Relaxed structures: YSi2NbO8

Biaxial strain was applied to YSi2NbO8 in the (001) plane. Positive strain is tensile. The atoms and the rest of the lattice relaxed, so that the only stress is the imposed one.

YSi2NbO8 (I-4), -1.2% biaxial strain in the (001) plane, relaxed in PBE (GPAW):
{"group": "I-4", "cell": {"a": 4.713, "c": 10.903}, "sites": [["Nb", "2c", 0, 0.5, 0.25], ["O", "8g", 0.1485, 0.2547, 0.0838], ["O", "8g", 0.1738, 0.7675, 0.6823], ["Si", "2a", 0, 0, 0], ["Si", "2d", 0, 0.5, 0.75], ["Y", "2b", 0, 0, 0.5]]}

YSi2NbO8 (I-4), -2.4% biaxial strain in the (001) plane, relaxed in PBE (GPAW):
{"group": "I-4", "cell": {"a": 4.656, "c": 11.046}, "sites": [["Nb", "2c", 0, 0.5, 0.25], ["O", "8g", 0.1506, 0.2531, 0.0842], ["O", "8g", 0.1738, 0.769, 0.6825], ["Si", "2a", 0, 0, 0], ["Si", "2d", 0, 0.5, 0.75], ["Y", "2b", 0, 0, 0.5]]}

YSi2NbO8 (I-4), -3.6% biaxial strain in the (001) plane, relaxed in PBE (GPAW):
{"group": "I-4", "cell": {"a": 4.599, "c": 11.199}, "sites": [["Nb", "2c", 0, 0.5, 0.25], ["O", "8g", 0.1525, 0.2515, 0.0845], ["O", "8g", 0.1738, 0.7704, 0.6827], ["Si", "2a", 0, 0, 0], ["Si", "2d", 0, 0.5, 0.75], ["Y", "2b", 0, 0, 0.5]]}

YSi2NbO8 (I-4), -3.6% biaxial strain in the (001) plane, other dimensions held, relaxed in PBE (GPAW):
{"group": "I-4", "cell": {"a": 4.599, "c": 10.77}, "sites": [["Nb", "2c", 0, 0.5, 0.25], ["O", "8g", 0.1505, 0.2536, 0.0861], ["O", "8g", 0.1722, 0.7684, 0.6798], ["Si", "2a", 0, 0, 0], ["Si", "2d", 0, 0.5, 0.75], ["Y", "2b", 0, 0, 0.5]]}
